Relaxed structures: Rh3Ga

Films of Rh3Ga were cut with (111) or (311) faces. Each has the bulk's composition, and bare surfaces. The in-plane lattice was held at the bulk's, and all atoms relaxed.

The (311) surface of Rh3Ga (Pm-3m), 11.4 Å film, relaxed in r2SCAN:
40
Lattice="5.3829 0 0 -2.6914 8.9265 0 0 0 23.2834" pbc="T T F"
Rh 2.691 6.366 6.613
Ga 0 6.513 6.603
Rh 1.343 2.01 6.663
Rh 4.04 2.01 6.663
Rh 0 4.105 7.485
Ga 2.691 4.034 7.602
Rh -1.35 8.486 7.558
Rh 1.35 8.486 7.558
Rh 2.691 1.518 8.819
Ga 0 1.624 8.835
Rh -1.333 6.089 8.844
Rh 1.333 6.089 8.844
Rh 1.337 3.636 9.842
Rh 4.046 3.636 9.842
Ga 0 8.105 9.927
Rh 2.691 8.192 9.85
Rh 1.34 1.248 11.129
Rh 4.043 1.248 11.129
Rh 0 5.587 11.131
Ga 2.691 5.684 11.067
Ga 0 3.242 12.217
Rh 2.691 3.339 12.153
Rh -1.352 7.678 12.154
Rh 1.352 7.678 12.154
Rh 0 0.735 13.433
Ga 2.691 0.822 13.357
Rh -1.354 5.29 13.442
Rh 1.354 5.29 13.442
Rh 1.359 2.837 14.439
Rh 4.024 2.837 14.439
Ga 2.691 7.302 14.449
Rh 0 7.408 14.464
Rh 1.341 0.441 15.725
Rh 4.042 0.441 15.725
Ga 0 4.892 15.682
Rh 2.691 4.822 15.798
Rh -1.348 6.917 16.62
Rh 1.348 6.917 16.62
Ga 2.691 2.414 16.681
Rh 0 2.56 16.67

The (311) surface of Rh3Ga (Pm-3m), 11.4 Å film, relaxed in PBEsol:
40
Lattice="5.3592 0 0 -2.6796 8.8872 0 0 0 23.2834" pbc="T T F"
Rh 2.68 6.355 6.642
Ga 0 6.474 6.616
Rh 1.337 1.982 6.675
Rh 4.022 1.982 6.675
Rh 0 4.067 7.516
Ga 2.68 4.01 7.607
Rh -1.342 8.454 7.574
Rh 1.342 8.454 7.574
Rh 2.68 1.524 8.839
Ga 0 1.611 8.847
Rh -1.326 6.051 8.851
Rh 1.326 6.051 8.851
Rh 1.332 3.621 9.859
Rh 4.027 3.621 9.859
Ga 0 8.065 9.931
Rh 2.68 8.137 9.862
Rh 1.331 1.234 11.124
Rh 4.028 1.234 11.124
Rh 0 5.578 11.131
Ga 2.68 5.658 11.071
Ga 0 3.229 12.212
Rh 2.68 3.309 12.152
Rh -1.349 7.653 12.16
Rh 1.349 7.653 12.16
Rh 0 0.75 13.422
Ga 2.68 0.822 13.353
Rh -1.348 5.266 13.425
Rh 1.348 5.266 13.425
Rh 1.354 2.836 14.433
Rh 4.005 2.836 14.433
Ga 2.68 7.276 14.437
Rh 0 7.363 14.445
Rh 1.337 0.433 15.71
Rh 4.022 0.433 15.71
Ga 0 4.877 15.677
Rh 2.68 4.82 15.768
Rh 0 2.532 16.641
Rh -1.342 6.905 16.608
Rh 1.342 6.905 16.608
Ga 2.68 2.413 16.667
